BaSiCl5F (I4mm)

BaSiCl5F was built from BaSiF6 (Fm-3m) by replacing 83.3% of the F by Cl in an ordered pattern.

How was it computed?
r2SCAN: meta-GGA DFT (our DFT code), gave the structure
HSE06: hybrid DFT (Quantum ESPRESSO), at the r2SCAN geometry
PBEsol: plane-wave DFT (our DFT code), relaxed for itself

Computing times, on virtual CPUs of a shared Intel Xeon server
Method | k-points | One run
r2SCAN (our DFT code) | 5×5×5 | 3.2 min on 1 CPU
PBEsol (our DFT code) | 5×5×5 | 1.8 min on 1 CPU
rSCAN (GPAW) | 5×5×5 | not given
HSE06 (Quantum ESPRESSO) | 3×3×3 | not given
One run is the wall time to compute the 8-atom cell from scratch, at fixed geometry with those k-points, plus any analysis of its bands, orbitals and charges, which differs between methods.

A machine-learned potential finds that this structure, once disturbed, distorts and gains at least 71 meV per atom.

Where are the atoms?
{"space_group": "I4mm (No. 107)", "abc_angstrom": [7.378, 7.378, 9.549], "angles": [90, 90, 90], "sites": [["Cl", "8c", 0.2134, 0.2134, 0.4829], ["F", "2a", 0, 0, 0.3144], ["Cl", "2a", 0, 0, 0.7182], ["Si", "2a", 0, 0, 0.4902], ["Ba", "2a", 0, 0, 0.0455]]}

Ba has 5 Cl at 3.05 to 3.12 and 1 F at 2.57 Å; Si has 5 Cl at 2.18 to 2.23 and 1 F at 1.68 Å.

What does the calculation predict?
Band gap (eV): r2SCAN gives 4.15, HSE06 gives 4.92, PBEsol gives 3.49
Formation energy (eV/atom): r2SCAN gives −2.048, PBEsol gives −1.888
Volume per atom (Å³): r2SCAN gives 32.49, PBEsol gives 31.62
Mean electronic permittivity: r2SCAN gives 2.38, PBEsol gives 2.56

In r2SCAN the gap is nearly direct; the valence edge is mainly Cl p; the conduction edge is mainly Si s and Cl p.

What is known of its stability?
At 0 K, r2SCAN finds it unstable, with imaginary vibration at the zone centre (down to 44i cm⁻¹).